Relaxed structures: Mo4InSe8

A uniaxial stress strained Mo4InSe8 along [110]. Positive strain is tensile. The atoms and the rest of the lattice relaxed, so that the only stress is the imposed one.

Mo4InSe8 (F-43m), -1.5% uniaxial strain along [110], spin-polarized, relaxed in PBEsol (VASP) (doubtful: the cells may differ in a second way, such as a distortion that only some of them made, so their differences needn't come from the stated change):
{"group": "Imm2", "cell": {"a": 7.147, "b": 7.321, "c": 10.301}, "sites": [["In", "2a", 0, 0, 0.9939], ["Mo", "4c", 0.1948, 0, 0.3971], ["Mo", "4d", 0, 0.2024, 0.5984], ["Se", "4c", 0.2167, 0.5, 0.6414], ["Se", "4c", 0.2299, 0.5, 0.132], ["Se", "4d", 0, 0.2748, 0.3645], ["Se", "4d", 0, 0.2849, 0.8552]]}

Mo4InSe8 (F-43m), +1.5% uniaxial strain along [110], spin-polarized, relaxed in PBEsol (VASP) (doubtful: the cells may differ in a second way, such as a distortion that only some of them made, so their differences needn't come from the stated change):
{"group": "Imm2", "cell": {"a": 7.182, "b": 7.365, "c": 10.25}, "sites": [["In", "2a", 0, 0, 0.0026], ["Mo", "4c", 0.1943, 0, 0.4057], ["Mo", "4d", 0, 0.2021, 0.6075], ["Se", "4c", 0.2156, 0.5, 0.6492], ["Se", "4c", 0.2317, 0.5, 0.1418], ["Se", "4d", 0, 0.273, 0.3723], ["Se", "4d", 0, 0.2859, 0.8651]]}

Mo4InSe8 (F-43m), +3% uniaxial strain along [110], spin-polarized, relaxed in PBEsol (VASP) (doubtful: the cells may differ in a second way, such as a distortion that only some of them made, so their differences needn't come from the stated change):
{"group": "Imm2", "cell": {"a": 7.168, "b": 7.473, "c": 10.187}, "sites": [["In", "2b", 0, 0.5, 0.9919], ["Mo", "4c", 0.1939, 0.5, 0.3968], ["Mo", "4d", 0, 0.2986, 0.5992], ["Se", "4c", 0.2143, 0, 0.6393], ["Se", "4c", 0.2328, 0, 0.1345], ["Se", "4d", 0, 0.2132, 0.8575], ["Se", "4d", 0, 0.2303, 0.3625]]}

Mo4InSe8 (F-43m), +3% uniaxial strain along [110], other dimensions held, spin-polarized, relaxed in PBEsol (VASP) (doubtful: the cells may differ in a second way, such as a distortion that only some of them made, so their differences needn't come from the stated change):
{"group": "Imm2", "cell": {"a": 7.256, "b": 7.473, "c": 10.261}, "sites": [["In", "2a", 0, 0, 0.0023], ["Mo", "4c", 0.1932, 0, 0.4057], ["Mo", "4d", 0, 0.2012, 0.6076], ["Se", "4c", 0.2144, 0.5, 0.6483], ["Se", "4c", 0.2352, 0.5, 0.142], ["Se", "4d", 0, 0.2691, 0.3721], ["Se", "4d", 0, 0.2867, 0.866]]}
